Relaxed structures: B2NP

In B2NP, every P atom was replaced by As or Sb. Each began in the structure of B2NP, and the atoms and the lattice relaxed within its symmetry.

B2NP (P-6m2), unstable to distortion according to a learned potential, relaxed in rVV10 (VASP):
{"group": "P-6m2", "cell": {"a": 2.928, "c": 6.852}, "sites": [["B", "1a", 0, 0, 0], ["B", "1b", 0, 0, 0.5], ["N", "1e", "2/3", "1/3", 0], ["P", "1d", "1/3", "2/3", 0.5]]}

B2NAs (P-6m2), unstable to distortion according to a learned potential, relaxed in rVV10 (VASP):
{"group": "P-6m2", "cell": {"a": 3.069, "c": 6.845}, "sites": [["As", "1d", "1/3", "2/3", 0.5], ["B", "1a", 0, 0, 0], ["B", "1b", 0, 0, 0.5], ["N", "1e", "2/3", "1/3", 0]]}

B2NSb (P-6m2), unstable to distortion according to a learned potential, relaxed in rVV10 (VASP):
{"group": "P-6m2", "cell": {"a": 3.381, "c": 6.609}, "sites": [["B", "1a", 0, 0, 0], ["B", "1b", 0, 0, 0.5], ["N", "1e", "2/3", "1/3", 0], ["Sb", "1d", "1/3", "2/3", 0.5]]}

B2NAs (P-6m2), held on the lattice of B2NP, relaxed in rVV10 (VASP):
{"group": "P-6m2", "cell": {"a": 2.928, "c": 6.848}, "sites": [["As", "1d", "1/3", "2/3", 0.5], ["B", "1a", 0, 0, 0], ["B", "1b", 0, 0, 0.5], ["N", "1e", "2/3", "1/3", 0]]}
